Relaxed structures: Sn4S3Se5

Sheets with different numbers of (100) layers were taken from layered Sn4S3Se5, stacked as in the bulk. Indices refer to the conventional cell of the ordered crystal (Pm). On the hexagonal axes of the simpler crystal in which S and Se aren't told apart, (100) is of the type {0001}. Each sheet stands free in vacuum, and its atoms and in-plane lattice relaxed.

A sheet of Sn4S3Se5 (Pm), 1 layer, relaxed in PBE+D3(BJ) (GPAW):
12
Lattice="3.7637 0 0 0 12.9993 0 0 0 16.2424" pbc="T T F"
Se 1.882 7.549 6.447
Se 0 10.896 6.495
S 1.882 1.123 6.71
S 0 4.275 6.657
Sn 1.882 3.268 8.146
Sn 0 6.447 8.063
Sn 1.882 9.741 8.078
Sn 0 0.042 8.164
S 1.882 5.431 9.544
Se 0 8.619 9.678
Se 1.882 11.891 9.743
Se 0 2.214 9.783

A sheet of Sn4S3Se5 (Pm), 2 layers, relaxed in PBE+D3(BJ) (GPAW):
24
Lattice="3.7686 0 0 0 13.018 0 0 0 22.1914" pbc="T T F"
Se 1.884 7.537 6.463
Se 0 10.901 6.459
S 1.884 1.141 6.673
S 0 4.288 6.673
Sn 1.884 9.756 8.048
Sn 0 0.046 8.111
Sn 0 6.447 8.09
Sn 1.884 3.266 8.151
S 1.884 5.422 9.567
Se 0 8.649 9.663
Se 1.884 11.921 9.692
Se 0 2.191 9.765
Se 1.884 7.529 12.44
Se 0 10.859 12.482
S 1.884 1.081 12.647
S 0 4.272 12.597
Sn 0 6.423 14.046
Sn 0 0.007 14.113
Sn 1.884 3.241 14.064
Sn 1.884 9.717 14.076
S 1.884 5.382 15.504
Se 0 2.191 15.705
Se 0 8.593 15.672
Se 1.884 11.892 15.706
